Relaxed structures: La2CuO4

In La2CuO4, one La atom in 10 was replaced by Pr or Eu. All runs used one cell of 35 atoms, in which the atoms and the lattice relaxed.

Eu substituting for La in La2CuO4 (I4/mmm), 1 in 10, spin-polarized, relaxed in PBEsol:
{"group": "I4", "cell": {"a": 8.834, "c": 12.429}, "sites": [["Cu", "2a", 0, 0, 0.2], ["Cu", "8c", 0.0994, 0.7008, 0.6984], ["Eu", "2a", 0, 0, 0.5524], ["La", "2a", 0, 0, 0.8463], ["La", "8c", 0.0992, 0.7017, 0.349], ["La", "8c", 0.1005, 0.6997, 0.0526], ["O", "4b", 0, 0.5, 0.2], ["O", "4b", 0, 0.5, 0.4497], ["O", "8c", 0.0972, 0.1959, 0.4538], ["O", "8c", 0.0984, 0.1965, 0.6966], ["O", "8c", 0.1011, 0.2001, 0.2008], ["O", "8c", 0.1014, 0.2001, 0.9493]]}

Eu substituting for La in La2CuO4 (I4/mmm), 1 in 10, spin-polarized, relaxed in r2SCAN:
{"group": "I4", "cell": {"a": 8.902, "c": 12.56}, "sites": [["Cu", "2a", 0, 0, 0.2], ["Cu", "8c", 0.0994, 0.701, 0.6985], ["Eu", "2a", 0, 0, 0.5516], ["La", "2a", 0, 0, 0.8466], ["La", "8c", 0.0992, 0.7018, 0.3496], ["La", "8c", 0.1009, 0.6997, 0.0522], ["O", "4b", 0, 0.5, 0.1999], ["O", "4b", 0, 0.5, 0.4498], ["O", "8c", 0.0976, 0.1964, 0.4535], ["O", "8c", 0.0986, 0.1969, 0.6968], ["O", "8c", 0.1011, 0.2, 0.2007], ["O", "8c", 0.1011, 0.2001, 0.9493]]}
